Trigonal Pb2Zn5S5Se2 from first principles

Pb2Zn5S5Se2 was modelled from Cd2Zn5S5Se2 (R3m; itself made from ZnS by substitution) by replacing Cd by Pb.

We optimised the atoms and lattice with plane-wave r2SCAN in VASP, keeping the symmetry. We then ran the hybrid HSE06 (VASP) on the result. For comparison we relaxed it with PBEsol (VASP) and the machine-learned potential PET-OMat-S.

Computing times, on virtual CPUs of a shared Intel Xeon server
Method | k-points | One run
r2SCAN (VASP) | 7×7×7 | 3.9 min on 16 CPUs
PBEsol (VASP) | 7×7×7 | 3.5 min on 4 CPUs
HSE06 (VASP) | 4×4×4 | 40 min on 16 CPUs
PET-OMat-S | n/a | under 1 s on 1 CPU
One run is the wall time to compute the 14-atom cell from scratch, at fixed geometry with those k-points, plus any analysis of its bands, orbitals and charges, which differs between methods.

A machine-learned potential finds that this structure, once disturbed, distorts and gains at least 46 meV per atom. Spin-orbit coupling is left out of the properties listed below, though the crystal holds Pb. The formation energy's elemental references include the S8 molecule.

The crystal is trigonal (R3m). Its primitive cell in extended XYZ format, in Å:
14
Lattice="1.9712 3.4142 0 -1.9712 3.4142 0 0 -2.2761 25.0748" pbc="T T T"
S 0 4.552 22.869
S 0 0 18.213
S 0 4.552 11.843
S 0 0 8.818
S 0 4.552 0.808
Zn 0 0 0.194
Zn 0 2.276 17.559
Zn 0 4.552 14.24
Zn 0 0 11.227
Zn 0 4.552 3.197
Se 0 2.276 15.04
Se 0 2.276 4.046
Pb 0 0 21.359
Pb 0 2.276 7.306

At 0 K, PET-OMat-S finds a vibration that is very soft or unstable.

Band gap (eV): r2SCAN gives 0.65, HSE06 gives 1.13, PBEsol gives 0.43
Formation energy (eV/atom): r2SCAN gives −0.740, PBEsol gives −0.577, PET-OMat-S gives −0.612
Volume per atom (Å³): r2SCAN gives 24.11, PBEsol gives 23.63, PET-OMat-S gives 24.88
Harmonic-mean electron mass (m_e): r2SCAN gives 0.899, PBEsol gives 0.796
Harmonic-mean hole mass (m_e): r2SCAN gives 0.43, PBEsol gives 0.40

In r2SCAN the gap is indirect; the valence edge is mainly Se p; the conduction edge is mainly Pb p and S p.